Relaxed structures: InSbSSe2

In InSbSSe2, every In atom was replaced by Ga or Bi. Each began in the structure of InSbSSe2, and the atoms and the lattice relaxed within its symmetry.

InSbSSe2 (P3m1), relaxed in LDA (VASP):
{"group": "P3m1", "cell": {"a": 3.911, "c": 9.107}, "sites": [["In", "1b", "1/3", "2/3", 0.8102], ["S", "1a", 0, 0, 0.9904], ["Sb", "1c", "2/3", "1/3", 0.1835], ["Se", "1b", "1/3", "2/3", 0.3554], ["Se", "1c", "2/3", "1/3", 0.6605]]}

InSbSSe2 (P3m1), relaxed in optPBE-vdW (VASP):
{"group": "P3m1", "cell": {"a": 4.018, "c": 9.605}, "sites": [["In", "1b", "1/3", "2/3", 0.8129], ["S", "1a", 0, 0, 0.9914], ["Sb", "1c", "2/3", "1/3", 0.1807], ["Se", "1b", "1/3", "2/3", 0.3454], ["Se", "1c", "2/3", "1/3", 0.6696]]}

GaSbSSe2 (P3m1), unstable to distortion according to a learned potential, relaxed in rVV10 (our DFT code):
{"group": "P3m1", "cell": {"a": 3.902, "c": 9.325}, "sites": [["Ga", "1b", "1/3", "2/3", 0.8071], ["S", "1a", 0, 0, 0.9821], ["Sb", "1c", "2/3", "1/3", 0.1798], ["Se", "1b", "1/3", "2/3", 0.3565], ["Se", "1c", "2/3", "1/3", 0.6745]]}

GaSbSSe2 (P3m1), unstable to distortion according to a learned potential, relaxed in LDA (VASP):
{"group": "P3m1", "cell": {"a": 3.774, "c": 8.998}, "sites": [["Ga", "1b", "1/3", "2/3", 0.8085], ["S", "1a", 0, 0, 0.9797], ["Sb", "1c", "2/3", "1/3", 0.1788], ["Se", "1b", "1/3", "2/3", 0.3604], ["Se", "1c", "2/3", "1/3", 0.6726]]}

GaSbSSe2 (P3m1), unstable to distortion according to a learned potential, relaxed in optPBE-vdW (VASP):
{"group": "P3m1", "cell": {"a": 3.885, "c": 9.506}, "sites": [["Ga", "1b", "1/3", "2/3", 0.8117], ["S", "1a", 0, 0, 0.9823], ["Sb", "1c", "2/3", "1/3", 0.1754], ["Se", "1b", "1/3", "2/3", 0.3485], ["Se", "1c", "2/3", "1/3", 0.682]]}

GaSbSSe2 (P3m1), unstable to distortion according to a learned potential, relaxed in r2SCAN+rVV10 (VASP):
{"group": "P3m1", "cell": {"a": 3.814, "c": 9.32}, "sites": [["Ga", "1b", "1/3", "2/3", 0.8113], ["S", "1a", 0, 0, 0.9809], ["Sb", "1c", "2/3", "1/3", 0.176], ["Se", "1b", "1/3", "2/3", 0.3503], ["Se", "1c", "2/3", "1/3", 0.6815]]}

GaSbSSe2 (P3m1), unstable to distortion according to a learned potential, relaxed in HSE06+D3(BJ) (our DFT code):
{"group": "P3m1", "cell": {"a": 3.77, "c": 9.086}, "sites": [["Ga", "1b", "1/3", "2/3", 0.8106], ["S", "1a", 0, 0, 0.9799], ["Sb", "1c", "2/3", "1/3", 0.178], ["Se", "1b", "1/3", "2/3", 0.3543], ["Se", "1c", "2/3", "1/3", 0.6772]]}

BiSbSSe2 (P3m1), relaxed in rVV10 (our DFT code):
{"group": "P3m1", "cell": {"a": 4.112, "c": 9.76}, "sites": [["Bi", "1b", "1/3", "2/3", 0.814], ["S", "1a", 0, 0, 0.0049], ["Sb", "1c", "2/3", "1/3", 0.1876], ["Se", "1b", "1/3", "2/3", 0.3479], ["Se", "1c", "2/3", "1/3", 0.6456]]}

BiSbSSe2 (P3m1), relaxed in LDA (VASP):
{"group": "P3m1", "cell": {"a": 3.993, "c": 9.454}, "sites": [["Bi", "1c", "2/3", "1/3", 0.1856], ["S", "1a", 0, 0, 0.9938], ["Sb", "1b", "1/3", "2/3", 0.8133], ["Se", "1b", "1/3", "2/3", 0.3576], ["Se", "1c", "2/3", "1/3", 0.6497]]}

BiSbSSe2 (P3m1), relaxed in optPBE-vdW (VASP):
{"group": "P3m1", "cell": {"a": 4.098, "c": 9.957}, "sites": [["Bi", "1b", "1/3", "2/3", 0.1822], ["S", "1a", 0, 0, 0.9949], ["Sb", "1c", "2/3", "1/3", 0.8166], ["Se", "1b", "1/3", "2/3", 0.6598], ["Se", "1c", "2/3", "1/3", 0.3466]]}

BiSbSSe2 (P3m1), relaxed in r2SCAN+rVV10 (VASP):
{"group": "P3m1", "cell": {"a": 4.034, "c": 9.761}, "sites": [["Bi", "1b", "1/3", "2/3", 0.817], ["S", "1a", 0, 0, 0.0054], ["Sb", "1c", "2/3", "1/3", 0.1844], ["Se", "1b", "1/3", "2/3", 0.342], ["Se", "1c", "2/3", "1/3", 0.6511]]}

BiSbSSe2 (P3m1), relaxed in HSE06+D3(BJ) (our DFT code):
{"group": "P3m1", "cell": {"a": 3.975, "c": 9.491}, "sites": [["Bi", "1b", "1/3", "2/3", 0.8144], ["S", "1a", 0, 0, 0.0061], ["Sb", "1c", "2/3", "1/3", 0.1871], ["Se", "1b", "1/3", "2/3", 0.348], ["Se", "1c", "2/3", "1/3", 0.6445]]}

BiSbSSe2 (P3m1), held on the lattice of InSbSSe2, relaxed in r2SCAN+D3(BJ) (our DFT code):
{"group": "P3m1", "cell": {"a": 3.944, "c": 9.404}, "sites": [["Bi", "1c", "2/3", "1/3", 0.1881], ["S", "1a", 0, 0, 0.9938], ["Sb", "1b", "1/3", "2/3", 0.8104], ["Se", "1b", "1/3", "2/3", 0.3617], ["Se", "1c", "2/3", "1/3", 0.646]]}

BiSbSSe2 (P3m1), held on the lattice of InSbSSe2, relaxed in rVV10 (our DFT code):
{"group": "P3m1", "cell": {"a": 4.029, "c": 9.423}, "sites": [["Bi", "1b", "1/3", "2/3", 0.1896], ["S", "1a", 0, 0, 0.9945], ["Sb", "1c", "2/3", "1/3", 0.8087], ["Se", "1b", "1/3", "2/3", 0.6417], ["Se", "1c", "2/3", "1/3", 0.3655]]}

BiSbSSe2 (P3m1), held on the lattice of InSbSSe2, relaxed in LDA (VASP):
{"group": "P3m1", "cell": {"a": 3.911, "c": 9.099}, "sites": [["Bi", "1b", "1/3", "2/3", 0.1897], ["S", "1a", 0, 0, 0.9931], ["Sb", "1c", "2/3", "1/3", 0.8091], ["Se", "1b", "1/3", "2/3", 0.6378], ["Se", "1c", "2/3", "1/3", 0.3703]]}

BiSbSSe2 (P3m1), held on the lattice of InSbSSe2, relaxed in optPBE-vdW (VASP):
{"group": "P3m1", "cell": {"a": 4.018, "c": 9.6}, "sites": [["Bi", "1b", "1/3", "2/3", 0.1874], ["S", "1a", 0, 0, 0.9943], ["Sb", "1c", "2/3", "1/3", 0.8113], ["Se", "1b", "1/3", "2/3", 0.647], ["Se", "1c", "2/3", "1/3", 0.3599]]}

BiSbSSe2 (P3m1), held on the lattice of InSbSSe2, relaxed in r2SCAN+rVV10 (VASP):
{"group": "P3m1", "cell": {"a": 3.95, "c": 9.41}, "sites": [["Bi", "1c", "2/3", "1/3", 0.1877], ["S", "1a", 0, 0, 0.9938], ["Sb", "1b", "1/3", "2/3", 0.8107], ["Se", "1b", "1/3", "2/3", 0.3619], ["Se", "1c", "2/3", "1/3", 0.6458]]}

BiSbSSe2 (P3m1), held on the lattice of InSbSSe2, relaxed in HSE06+D3(BJ) (our DFT code):
{"group": "P3m1", "cell": {"a": 3.897, "c": 9.139}, "sites": [["Bi", "1b", "1/3", "2/3", 0.8103], ["S", "1a", 0, 0, 0.0068], ["Sb", "1c", "2/3", "1/3", 0.191], ["Se", "1b", "1/3", "2/3", 0.3592], ["Se", "1c", "2/3", "1/3", 0.6326]]}
